Relaxed structures: AlB2N3

In AlB2N3, every N atom was replaced by P or As. Each began in the structure of AlB2N3, and the atoms and the lattice relaxed within its symmetry.

AlB2N3 (P3m1), unstable to distortion according to a learned potential, relaxed in PBE+D3(BJ) (VASP):
{"group": "P3m1", "cell": {"a": 2.692, "c": 19.528}, "sites": [["Al", "1a", 0, 0, 0.0144], ["Al", "1b", "1/3", "2/3", 0.1491], ["B", "1a", 0, 0, 0.3301], ["B", "1a", 0, 0, 0.6688], ["B", "1b", "1/3", "2/3", 0.4995], ["B", "1b", "1/3", "2/3", 0.8381], ["N", "1b", "1/3", "2/3", 0.3304], ["N", "1b", "1/3", "2/3", 0.6688], ["N", "1b", "1/3", "2/3", 0.9832], ["N", "1c", "2/3", "1/3", 0.1805], ["N", "1c", "2/3", "1/3", 0.4995], ["N", "1c", "2/3", "1/3", 0.8375]]}

AlB2P3 (P3m1), unstable to distortion according to a learned potential, relaxed in PBE+D3(BJ) (VASP):
{"group": "P3m1", "cell": {"a": 3.206, "c": 20.567}, "sites": [["Al", "1a", 0, 0, 0.0127], ["Al", "1b", "1/3", "2/3", 0.1179], ["B", "1a", 0, 0, 0.3447], ["B", "1a", 0, 0, 0.6785], ["B", "1b", "1/3", "2/3", 0.5129], ["B", "1b", "1/3", "2/3", 0.8465], ["P", "1b", "1/3", "2/3", 0.3449], ["P", "1b", "1/3", "2/3", 0.6766], ["P", "1b", "1/3", "2/3", 0.9402], ["P", "1c", "2/3", "1/3", 0.1945], ["P", "1c", "2/3", "1/3", 0.5124], ["P", "1c", "2/3", "1/3", 0.8183]]}
